Tetragonal Sr2RuNbO6 from first principles

The starting structure is that of SrRuO3 (I4/mcm), with 1/2 of the Ru replaced by Nb in one ordered arrangement.

Method
PBEsol: plane-wave DFT (VASP), gave the structure
MACE-MPA-0: machine-learned potential, relaxed for itself

Computing times, on virtual CPUs of a shared Intel Xeon (Granite Rapids) server
Method | k-points | One run
PBEsol (VASP) | 8×8×8 | not given
r2SCAN (our DFT code) | 8×8×8 | 3.3 min on 2 CPUs
HSE06 (our DFT code) | 4×4×4 | 8.6 min on 2 CPUs
MACE-MPA-0 | n/a | under 1 s on 1 CPU
One run is the wall time to compute the 10-atom cell from scratch, at fixed geometry with those k-points, plus any analysis of its bands, orbitals and charges, which differs between methods.

The density of states is a broadened average over interpolated bands, and can be 20% or more from the value at the Fermi level itself. Bulk Sr2RuNbO6 was computed with parallel spins. At its relaxed geometry under PBEsol, the lower of two antiparallel starts ends within 15 meV per magnetic atom, so the true order is left open. The k-mesh alone can make changes of about 3% in the density of states, so its trend here is hardly resolved.

Structure
{"space_group": "I4/m (No. 87)", "abc_angstrom": [5.578, 5.578, 7.945], "angles": [90, 90, 90], "sites": [["O", "8h", 0.2197, 0.2776, 0], ["O", "4e", 0, 0, 0.2487], ["Sr", "4d", 0, 0.5, 0.25], ["Nb", "2a", 0, 0, 0], ["Ru", "2b", 0, 0, 0.5]]}

Properties
Method | Formation energy (eV/atom) | Spin moment per atom (μB) | Volume per atom (Å³) | Density of states at E_F (states/eV per atom)
PBEsol | −2.562 | 0.10 | 12.36 | 0.33
MACE-MPA-0 | −2.515 | n/a | 13.07 | n/a

It has no band gap in PBEsol, and the states at the Fermi level are mainly Ru d and O p.

Stability
At 0 K, MACE-MPA-0 finds it unstable, with imaginary vibration at the zone centre (down to 45i cm⁻¹).